Crystal record: Ti5W3 (P4/mmm)

This crystal was modelled from Ta5W3 (P4/mmm) by replacing Ta by Ti.

Method
Structure relaxed by r2SCAN in a DFT program. Relaxed separately: the hybrid HSE06 and PBEsol.

Computing times, on virtual CPUs of a shared Intel Xeon server
Method | k-points | One run
r2SCAN | 11×11×3 | 73 s on 1 CPU
PBEsol | 11×11×3 | 54 s on 1 CPU
r2SCAN+SOC | 11×11×3 | 3.5 min on 1 CPU
HSE06 | 9×9×3 | 1.9 min on 4 CPUs
HSE12 | 9×9×3 | 1.7 min on 4 CPUs
One run is the wall time to compute the 8-atom cell from scratch, at fixed geometry with those k-points, plus any analysis of its bands, orbitals and charges, which differs between methods.

HSE06 tends to make a metal's bands too wide and its moments too large, so a GGA is often nearer to measurement. The density of states is a broadened average over interpolated bands, and can be 20% or more from the value at the Fermi level itself.

Structure
The crystal is tetragonal (P4/mmm). Its primitive cell in JSON:
{"lattice_angstrom": [[3.2248, 0.0, 0.0], [0.0, 3.2248, 0.0], [0.0, 0.0, 12.6254]], "species": ["Ti", "Ti", "Ti", "Ti", "Ti", "W", "W", "W"], "fractional": [[0.0, 0.0, 0.0], [0.0, 0.0, 0.237], [0.0, 0.0, 0.763], [0.5, 0.5, 0.3838], [0.5, 0.5, 0.6162], [0.0, 0.0, 0.5], [0.5, 0.5, 0.1273], [0.5, 0.5, 0.8727]]}

Properties
Property | r2SCAN | HSE06 | PBEsol
Formation energy (eV/atom) | 0.077 | 0.113 | 0.045
Volume per atom (Å³) | 16.41 | 16.54 | 15.94
Bulk modulus (GPa) | n/a | n/a | 161
Density of states at E_F (states/eV per atom) | 1.49 | 0.79 | 1.61
Shear modulus (GPa) | n/a | n/a | 44
Debye temperature from elasticity (K) | n/a | n/a | 275

It has no band gap in r2SCAN, and the states at the Fermi level are mainly Ti d and W d. It has none in HSE06 or HSE12 either. The machine-learned potential PET-OMAD-S disagrees on the shear modulus, giving 21 GPa.

Stability
At 0 K, r2SCAN finds an imaginary vibration in a supercell of 256 atoms, which may only come from too few k-points, though PBEsol finds no imaginary vibration in a supercell of 256 atoms. In r2SCAN it is unstable against its elements.